Hexagonal BaInP from first principles

BaInP was built from BaAgP (P63/mmc) by replacing Ag by In.

Method
The geometry is from PBEsol (VASP, 520 eV cutoff) under symmetry constraints. Single-point runs followed with the hybrid HSE06 (VASP). Values from the machine-learned potential PET-OMat-S and r2SCAN (GPAW) follow a separate relaxation.

Computing times, on virtual CPUs of a shared Intel Xeon server
Method | k-points | One run
PBEsol (VASP) | 10×10×4 | not given
r2SCAN (GPAW) | 10×10×4 | 3.3 min on 6 CPUs
HSE06 (VASP) | 10×10×4 | not given
sX-LDA (VASP) | 6×6×3 | not given
RPA@r2SCAN (VASP) | n/a | not given
PET-OMat-S | n/a | under 1 s on 1 CPU
One run is the wall time to compute the 6-atom cell from scratch, at fixed geometry with those k-points, plus any analysis of its bands, orbitals and charges, which differs between methods. HSE06 (VASP) takes its exact exchange from every second k-point along each axis. The RPA's time for a cell covers about twenty starts of its program, on the primitive cell and several k-meshes, which count as one run.

A machine-learned potential finds that this structure, once disturbed, distorts and gains at least 139 meV per atom. The formation energy's elemental references include orthorhombic P. HSE06 tends to make a metal's bands too wide and its moments too large, so a GGA is often nearer to measurement. The density of states is a broadened average over interpolated bands, and can be 20% or more from the value at the Fermi level itself.

Structure
data_BaInP
_symmetry_space_group_name_H-M 'P63/mmc'
_symmetry_Int_Tables_number 194
_cell_length_a 4.6
_cell_length_b 4.6
_cell_length_c 9.34
_cell_angle_alpha 90
_cell_angle_beta 90
_cell_angle_gamma 120
loop_
_atom_site_label
_atom_site_fract_x
_atom_site_fract_y
_atom_site_fract_z
P1 0.6667 0.3333 0.25
In1 0.3333 0.6667 0.25
Ba1 0 0 0

Stability
At 0 K, local-orbital LDA in the program SIESTA finds it unstable, with imaginary vibration at the zone centre (down to 67i cm⁻¹). The RPA's numerical error is about 5 meV per atom in a crystal with a clear gap and 15 in one without, or at times three times that, so it doesn't resolve smaller differences. In RPA@r2SCAN (VASP), at the PBEsol geometry and so with some strain energy, this crystal's formation energy from the elements is −0.570 eV/atom.

Properties
Method | Formation energy (eV/atom) | Volume per atom (Å³) | Density of states at E_F (states/eV per atom) | Highest phonon at Γ (cm⁻¹)
PBEsol | −0.552 | 28.52 | 0.48 | n/a
HSE06 | n/a | n/a | 0.36 | n/a
PET-OMat-S | −0.509 | 30.68 | n/a | 210
r2SCAN | −0.650 | 30.07 | 0.46 | n/a

It has no band gap in PBEsol. It has none in HSE06 either.